Relaxed structures: Fe9CoPt2

Shear strain was applied to Fe9CoPt2 between [001] and [010]. The strain is the decrease of the right angle between them, in hundredths of a radian. Indices refer to the conventional cell of the ordered crystal (P2/m). On the tetragonal axes of the simpler crystal in which Co and Pt aren't told apart, [001] is of the type <102> and [010] is of the type <100>. Only the atoms relaxed in the strained cells.

Fe9CoPt2 (P2/m), +1.2% shear strain between [001] and [010], spin-polarized, relaxed in PBEsol:
{"group": "P-1", "cell": {"a": 4.023, "b": 5.018, "c": 7.177, "alpha": 87.58, "beta": 89.31, "gamma": 89.97}, "sites": [["Co", "1e", 0.5, 0.5, 0], ["Fe", "1b", 0, 0, 0.5], ["Fe", "1d", 0.5, 0, 0], ["Fe", "1g", 0, 0.5, 0.5], ["Fe", "2i", 0.0002, 0.8458, 0.8348], ["Fe", "2i", 0.0006, 0.6456, 0.154], ["Fe", "2i", 0.4992, 0.3181, 0.3242], ["Pt", "2i", 0.4998, 0.8123, 0.3272]]}

Fe9CoPt2 (P2/m), +2.4% shear strain between [001] and [010], spin-polarized, relaxed in PBEsol:
{"group": "P-1", "cell": {"a": 4.023, "b": 5.018, "c": 7.178, "alpha": 87.58, "beta": 88.62, "gamma": 89.94}, "sites": [["Co", "1e", 0.5, 0.5, 0], ["Fe", "1b", 0, 0, 0.5], ["Fe", "1d", 0.5, 0, 0], ["Fe", "1g", 0, 0.5, 0.5], ["Fe", "2i", 0.0003, 0.8458, 0.8348], ["Fe", "2i", 0.0013, 0.6456, 0.154], ["Fe", "2i", 0.4985, 0.318, 0.3242], ["Pt", "2i", 0.4996, 0.8122, 0.3272]]}

Fe9CoPt2 (P2/m), +3.6% shear strain between [001] and [010], spin-polarized, relaxed in PBEsol:
{"group": "P-1", "cell": {"a": 4.023, "b": 5.018, "c": 7.178, "alpha": 87.58, "beta": 87.94, "gamma": 89.91}, "sites": [["Co", "1e", 0.5, 0.5, 0], ["Fe", "1b", 0, 0, 0.5], ["Fe", "1d", 0.5, 0, 0], ["Fe", "1g", 0, 0.5, 0.5], ["Fe", "2i", 0.0005, 0.8458, 0.8348], ["Fe", "2i", 0.0019, 0.6455, 0.154], ["Fe", "2i", 0.4977, 0.3179, 0.3242], ["Pt", "2i", 0.4995, 0.8121, 0.3272]]}
